Relaxed structures: AgIn5Se8

In AgIn5Se8, a fraction x of the In atoms was replaced by Al. Every composition used one cell of 14 atoms with 5 of these sites, and the atoms and the lattice relaxed.

AgIn5Se8 (P-42m), relaxed in r2SCAN (VASP):
{"group": "P-42m", "cell": {"a": 5.839, "c": 11.951}, "sites": [["Ag", "1a", 0, 0, 0], ["In", "1b", 0.5, 0.5, 0.5], ["In", "4m", 0, 0.5, 0.2467], ["Se", "4n", 0.2282, 0.2282, 0.3875], ["Se", "4n", 0.271, 0.271, 0.8799]]}

AgIn5Se8 (P-42m), relaxed in PBEsol (GPAW):
{"group": "P-42m", "cell": {"a": 5.768, "c": 11.654}, "sites": [["Ag", "1a", 0, 0, 0], ["In", "1b", 0.5, 0.5, 0.5], ["In", "4m", 0, 0.5, 0.2445], ["Se", "4n", 0.2216, 0.2216, 0.3893], ["Se", "4n", 0.2771, 0.2771, 0.8871]]}

AgIn5Se8 (P-42m), relaxed in WC (SIESTA):
{"group": "P-42m", "cell": {"a": 5.8, "c": 11.568}, "sites": [["Ag", "1a", 0, 0, 0], ["In", "1b", 0.5, 0.5, 0.5], ["In", "4m", 0, 0.5, 0.2423], ["Se", "4n", 0.2177, 0.2177, 0.3903], ["Se", "4n", 0.2822, 0.2822, 0.8917]]}

AgAl2In3Se8 (P-4), relaxed in PBEsol (GPAW):
{"group": "P-4", "cell": {"a": 5.616, "c": 11.622}, "sites": [["Ag", "1a", 0, 0, 0], ["Al", "2g", 0, 0.5, 0.2491], ["In", "1d", 0.5, 0.5, 0.5], ["In", "2g", 0, 0.5, 0.758], ["Se", "4h", 0.207, 0.2326, 0.3835], ["Se", "4h", 0.2583, 0.7057, 0.1213]]}

AgAl2In3Se8 (P-4), relaxed in WC (SIESTA):
{"group": "P-4", "cell": {"a": 5.64, "c": 11.573}, "sites": [["Ag", "1a", 0, 0, 0], ["Al", "2g", 0, 0.5, 0.2476], ["In", "1d", 0.5, 0.5, 0.5], ["In", "2g", 0, 0.5, 0.7602], ["Se", "4h", 0.2029, 0.2302, 0.3837], ["Se", "4h", 0.2616, 0.7001, 0.1179]]}

AgAl3In2Se8 (P-4), relaxed in PBEsol (GPAW):
{"group": "P-4", "cell": {"a": 5.607, "c": 11.417}, "sites": [["Ag", "1a", 0, 0, 0], ["Al", "1d", 0.5, 0.5, 0.5], ["Al", "2g", 0, 0.5, 0.2565], ["In", "2g", 0, 0.5, 0.7506], ["Se", "4h", 0.2229, 0.248, 0.3945], ["Se", "4h", 0.2553, 0.7086, 0.1261]]}

AgAl3In2Se8 (P-4), relaxed in WC (SIESTA):
{"group": "P-4", "cell": {"a": 5.632, "c": 11.346}, "sites": [["Ag", "1a", 0, 0, 0], ["Al", "1d", 0.5, 0.5, 0.5], ["Al", "2g", 0, 0.5, 0.2554], ["In", "2g", 0, 0.5, 0.7531], ["Se", "4h", 0.2205, 0.2467, 0.3951], ["Se", "4h", 0.2588, 0.7023, 0.1225]]}

AgAl4InSe8 (P-42m), relaxed in PBEsol (GPAW):
{"group": "P-42m", "cell": {"a": 5.463, "c": 11.638}, "sites": [["Ag", "1a", 0, 0, 0], ["Al", "4m", 0, 0.5, 0.247], ["In", "1b", 0.5, 0.5, 0.5], ["Se", "4n", 0.2185, 0.2185, 0.3779], ["Se", "4n", 0.2748, 0.2748, 0.8707]]}

AgAl4InSe8 (P-42m), relaxed in WC (SIESTA):
{"group": "P-42m", "cell": {"a": 5.482, "c": 11.624}, "sites": [["Ag", "1a", 0, 0, 0], ["Al", "4m", 0, 0.5, 0.2457], ["In", "1b", 0.5, 0.5, 0.5], ["Se", "4n", 0.2161, 0.2161, 0.3773], ["Se", "4n", 0.2781, 0.2781, 0.8725]]}

AgAl5Se8 (P-42m), relaxed in PBEsol (GPAW):
{"group": "P-42m", "cell": {"a": 5.441, "c": 11.46}, "sites": [["Ag", "1a", 0, 0, 0], ["Al", "1b", 0.5, 0.5, 0.5], ["Al", "4m", 0, 0.5, 0.2548], ["Se", "4n", 0.2324, 0.2324, 0.3893], ["Se", "4n", 0.2718, 0.2718, 0.8654]]}

AgAl5Se8 (P-42m), relaxed in WC (SIESTA):
{"group": "P-42m", "cell": {"a": 5.455, "c": 11.438}, "sites": [["Ag", "1a", 0, 0, 0], ["Al", "1b", 0.5, 0.5, 0.5], ["Al", "4m", 0, 0.5, 0.2538], ["Se", "4n", 0.2311, 0.2311, 0.3893], ["Se", "4n", 0.2753, 0.2753, 0.8671]]}
